Relaxed structures: EuPtSi

One point defect at a time was put into EuPtSi: Pt-on-Eu antisite; Pt vacancy; Eu-on-Pt antisite. The perfect cell has 24 atoms. Its lattice was held, and the atoms relaxed.

EuPtSi (P213), spin-polarized, relaxed in PBEsol:
{"group": "P2_13", "cell": {"a": 6.352}, "sites": [["Eu", "4a", 0.1277, 0.1277, 0.1277], ["Pt", "4a", 0.1694, 0.3306, 0.6694], ["Si", "4a", 0.081, 0.581, 0.919]]}

EuPtSi (P213), spin-polarized, relaxed in r2SCAN:
{"group": "P2_13", "cell": {"a": 6.419}, "sites": [["Eu", "4a", 0.124, 0.124, 0.124], ["Pt", "4a", 0.1662, 0.3338, 0.6662], ["Si", "4a", 0.0849, 0.5849, 0.9151]]}

A neutral Pt-on-Eu antisite in EuPtSi (P213), 24-atom cell, spin-polarized, relaxed in PBEsol:
24
Lattice="6.3524 0 6.3524 0 6.3524 6.3524 0 -6.3524 6.3524" pbc="T T T"
Eu 2.356 -0.816 3.88
Pt 1.088 2.072 4.218
Si 0.543 3.646 5.807
Si 0.503 -2.81 5.925
Si 3.663 -0.533 6.825
Eu 0.819 0.774 7.111
Pt 2.122 -2.104 7.434
Pt 2.165 4.154 7.372
Pt 0.601 -4.514 7.712
Pt 4.245 1.063 8.394
Eu 5.592 -2.367 8.647
Si 2.651 -3.836 8.898
Si 2.636 2.6 9.012
Si 5.829 0.52 9.977
Eu 2.371 -0.812 10.34
Pt 1.038 2.068 10.578
Pt 5.358 -1.14 11.57
Pt 5.286 5.224 11.637
Eu 4.042 -4.049 11.894
Eu 3.88 2.333 11.93
Si 3.753 -0.609 13.176
Pt 4.323 1.001 14.746
Eu 5.45 -2.351 15.14
Si 5.845 0.449 16.389

A neutral Pt-on-Eu antisite in EuPtSi (P213), 24-atom cell, spin-polarized, relaxed in r2SCAN:
24
Lattice="6.419 0 6.419 0 6.419 6.419 0 -6.419 6.419" pbc="T T T"
Eu 2.395 -0.811 3.909
Pt 1.07 2.102 4.237
Si 0.575 3.703 5.836
Si 0.531 -2.826 5.962
Si 3.742 -0.562 6.929
Eu 0.802 0.751 7.155
Pt 2.202 4.173 7.428
Pt 2.176 -2.142 7.484
Pt 0.599 -4.511 7.744
Pt 4.293 1.053 8.509
Eu 5.678 -2.415 8.756
Si 2.639 -3.902 8.962
Si 2.65 2.597 9.072
Si 5.862 0.53 10.127
Eu 2.412 -0.797 10.433
Pt 1.039 2.109 10.656
Pt 5.42 -1.144 11.727
Pt 5.374 5.308 11.78
Eu 4.065 -4.077 12.047
Eu 3.903 2.369 12.073
Si 3.805 -0.639 13.343
Pt 4.332 0.989 14.926
Eu 5.517 -2.384 15.337
Si 5.879 0.487 16.579

A neutral Pt vacancy in EuPtSi (P213), 24-atom cell, spin-polarized, relaxed in PBEsol:
{"group": "R3", "cell": {"a": 8.984, "c": 22.005}, "sites": [["Eu", "3a", 0, 0, 0.0587], ["Eu", "3a", 0, 0, 0.5665], ["Eu", "9b", 0.0041, 0.2501, 0.8153], ["Eu", "9b", 0.0067, 0.2552, 0.3087], ["Pt", "3a", 0, 0, 0.9206], ["Pt", "9b", 0.0214, 0.7459, 0.7002], ["Pt", "9b", 0.0405, 0.6027, 0.8535], ["Si", "3a", 0, 0, 0.1994], ["Si", "3a", 0, 0, 0.7136], ["Si", "9b", 0.0996, 0.7143, 0.6002], ["Si", "9b", 0.1739, 0.6987, 0.0973]]}

A neutral Pt vacancy in EuPtSi (P213), 24-atom cell, spin-polarized, relaxed in r2SCAN:
{"group": "R3", "cell": {"a": 9.078, "c": 22.236}, "sites": [["Eu", "3a", 0, 0, 0.0625], ["Eu", "3a", 0, 0, 0.5576], ["Eu", "9b", 0.0044, 0.2581, 0.313], ["Eu", "9b", 0.0058, 0.2497, 0.8134], ["Pt", "3a", 0, 0, 0.919], ["Pt", "9b", 0.0396, 0.7641, 0.6957], ["Pt", "9b", 0.0517, 0.6083, 0.8592], ["Si", "3a", 0, 0, 0.2064], ["Si", "3a", 0, 0, 0.7072], ["Si", "9b", 0.1056, 0.7162, 0.5986], ["Si", "9b", 0.1311, 0.7194, 0.0974]]}

A neutral Eu-on-Pt antisite in EuPtSi (P213), 24-atom cell, spin-polarized, relaxed in PBEsol:
{"group": "R3", "cell": {"a": 8.984, "c": 22.005}, "sites": [["Eu", "3a", 0, 0, 0.0711], ["Eu", "3a", 0, 0, 0.3619], ["Eu", "3a", 0, 0, 0.5578], ["Eu", "9b", 0.041, 0.3729, 0.976], ["Eu", "9b", 0.0957, 0.4214, 0.4796], ["Pt", "3a", 0, 0, 0.9197], ["Pt", "9b", 0.032, 0.7571, 0.6976], ["Pt", "9b", 0.0587, 0.6045, 0.8649], ["Si", "3a", 0, 0, 0.2198], ["Si", "3a", 0, 0, 0.7077], ["Si", "9b", 0.1001, 0.7093, 0.6001], ["Si", "9b", 0.1284, 0.7409, 0.1024]]}

A neutral Eu-on-Pt antisite in EuPtSi (P213), 24-atom cell, spin-polarized, relaxed in r2SCAN:
{"group": "R3", "cell": {"a": 9.078, "c": 22.236}, "sites": [["Eu", "3a", 0, 0, 0.0688], ["Eu", "3a", 0, 0, 0.3652], ["Eu", "3a", 0, 0, 0.5551], ["Eu", "9b", 0.0022, 0.2935, 0.309], ["Eu", "9b", 0.0917, 0.4229, 0.4798], ["Pt", "3a", 0, 0, 0.9209], ["Pt", "9b", 0.0325, 0.7592, 0.697], ["Pt", "9b", 0.056, 0.7845, 0.1987], ["Si", "3a", 0, 0, 0.2183], ["Si", "3a", 0, 0, 0.7063], ["Si", "9b", 0.1003, 0.7075, 0.6006], ["Si", "9b", 0.1182, 0.7372, 0.1033]]}
